Relaxed structures: Zr5Ru

Films of Zr5Ru with (110) faces were cut to different thicknesses. Each has the bulk's composition, and bare surfaces. The in-plane lattice was held at the bulk's, and all atoms relaxed.

Zr5Ru (P4/mmm), relaxed in PBEsol:
{"group": "P4/mmm", "cell": {"a": 3.232, "c": 11.713}, "sites": [["Ru", "1d", 0.5, 0.5, 0.5], ["Zr", "1a", 0, 0, 0], ["Zr", "2g", 0, 0, 0.363], ["Zr", "2h", 0.5, 0.5, 0.1836]]}

Zr5Ru (P4/mmm), relaxed in r2SCAN+D3(BJ):
{"group": "P4/mmm", "cell": {"a": 3.25, "c": 11.843}, "sites": [["Ru", "1d", 0.5, 0.5, 0.5], ["Zr", "1a", 0, 0, 0], ["Zr", "2g", 0, 0, 0.3638], ["Zr", "2h", 0.5, 0.5, 0.1847]]}

The (110) surface of Zr5Ru (P4/mmm), 4.6 Å film, relaxed in r2SCAN:
12
Lattice="11.9501 0 0 0 4.6182 0 0 0 15.2883" pbc="T T F"
Zr 4.407 2.309 6.523
Zr 7.543 2.309 6.523
Zr 0 2.309 6.635
Zr 2.208 0 6.671
Ru 5.975 0 6.684
Zr 9.742 0 6.671
Zr 2.208 2.309 8.617
Ru 5.975 2.309 8.604
Zr 9.742 2.309 8.617
Zr 0 0 8.653
Zr 4.407 0 8.766
Zr 7.543 0 8.766

The (110) surface of Zr5Ru (P4/mmm), 4.6 Å film, relaxed in PBEsol:
12
Lattice="11.7129 0 0 0 4.571 0 0 0 15.2883" pbc="T T F"
Zr 4.297 2.286 6.517
Zr 7.416 2.286 6.517
Zr 0 2.286 6.629
Zr 2.155 0 6.678
Ru 5.856 0 6.693
Zr 9.558 0 6.678
Zr 2.155 2.286 8.611
Ru 5.856 2.286 8.596
Zr 9.558 2.286 8.611
Zr 0 0 8.659
Zr 4.297 0 8.771
Zr 7.416 0 8.771

The (110) surface of Zr5Ru (P4/mmm), 6.9 Å film, relaxed in r2SCAN:
18
Lattice="11.9501 0 0 0 4.6182 0 0 0 17.5766" pbc="T T F"
Zr 4.449 2.309 6.492
Zr 7.501 2.309 6.492
Zr 2.166 0 6.642
Ru 5.975 0 6.643
Zr 9.784 0 6.642
Zr 0 2.309 6.725
Zr 0 0 8.788
Zr 4.341 0 8.788
Zr 7.609 0 8.788
Zr 2.27 2.309 8.788
Ru 5.975 2.309 8.788
Zr 9.68 2.309 8.788
Zr 2.166 0 10.934
Ru 5.975 0 10.934
Zr 9.784 0 10.934
Zr 0 2.309 10.851
Zr 4.449 2.309 11.085
Zr 7.501 2.309 11.085

The (110) surface of Zr5Ru (P4/mmm), 6.9 Å film, relaxed in PBEsol:
18
Lattice="11.7129 0 0 0 4.571 0 0 0 17.5766" pbc="T T F"
Zr 4.339 2.286 6.497
Zr 7.374 2.286 6.497
Zr 2.11 0 6.642
Zr 9.603 0 6.642
Ru 5.856 0 6.658
Zr 0 2.286 6.735
Zr 0 0 8.788
Zr 4.233 0 8.788
Zr 7.479 0 8.788
Zr 2.222 2.286 8.788
Ru 5.856 2.286 8.788
Zr 9.491 2.286 8.788
Zr 0 2.286 10.842
Zr 2.11 0 10.934
Ru 5.856 0 10.919
Zr 9.603 0 10.934
Zr 4.339 2.286 11.079
Zr 7.374 2.286 11.079

The (110) surface of Zr5Ru (P4/mmm), 9.2 Å film, relaxed in r2SCAN:
24
Lattice="11.9501 0 0 0 4.6182 0 0 0 19.8648" pbc="T T F"
Zr 0 2.309 6.54
Zr 4.451 2.309 6.487
Zr 7.499 2.309 6.487
Zr 2.194 0 6.563
Zr 9.756 0 6.563
Ru 5.975 0 6.652
Zr 0 0 8.624
Zr 2.233 2.309 8.643
Zr 9.717 2.309 8.643
Ru 5.975 2.309 8.74
Zr 4.314 0 8.767
Zr 7.636 0 8.767
Ru 5.975 0 11.125
Zr 4.314 2.309 11.097
Zr 7.636 2.309 11.097
Zr 2.233 0 11.222
Zr 9.717 0 11.222
Zr 0 2.309 11.241
Ru 5.975 2.309 13.213
Zr 0 0 13.324
Zr 2.194 2.309 13.302
Zr 9.756 2.309 13.302
Zr 4.451 0 13.378
Zr 7.499 0 13.378

The (110) surface of Zr5Ru (P4/mmm), 9.2 Å film, relaxed in PBEsol:
24
Lattice="11.7129 0 0 0 4.571 0 0 0 19.8648" pbc="T T F"
Zr 4.334 2.286 6.514
Zr 7.379 2.286 6.514
Zr 2.12 0 6.626
Zr 9.593 0 6.626
Zr 0 2.286 6.643
Ru 5.856 0 6.663
Zr 0 0 8.743
Zr 2.165 2.286 8.723
Ru 5.856 2.286 8.745
Zr 9.548 2.286 8.723
Zr 4.227 0 8.776
Zr 7.486 0 8.776
Zr 2.165 0 11.142
Ru 5.856 0 11.12
Zr 9.548 0 11.142
Zr 0 2.286 11.121
Zr 4.227 2.286 11.089
Zr 7.486 2.286 11.089
Zr 0 0 13.222
Zr 2.12 2.286 13.239
Ru 5.856 2.286 13.202
Zr 9.593 2.286 13.239
Zr 4.334 0 13.351
Zr 7.379 0 13.351

The (110) surface of Zr5Ru (P4/mmm), 9.2 Å film, relaxed in r2SCAN+D3(BJ):
24
Lattice="11.8429 0 0 0 4.5963 0 0 0 19.8648" pbc="T T F"
Zr 0 2.298 6.529
Zr 4.4 2.298 6.482
Zr 7.442 2.298 6.482
Zr 2.174 0 6.554
Ru 5.921 0 6.65
Zr 9.668 0 6.554
Zr 0 0 8.626
Zr 2.194 2.298 8.65
Ru 5.921 2.298 8.746
Zr 9.648 2.298 8.65
Zr 4.265 0 8.771
Zr 7.578 0 8.771
Ru 5.921 0 11.119
Zr 4.265 2.298 11.094
Zr 7.578 2.298 11.094
Zr 2.194 0 11.215
Zr 9.648 0 11.215
Zr 0 2.298 11.239
Ru 5.921 2.298 13.215
Zr 0 0 13.336
Zr 2.174 2.298 13.311
Zr 9.668 2.298 13.311
Zr 4.4 0 13.383
Zr 7.442 0 13.383
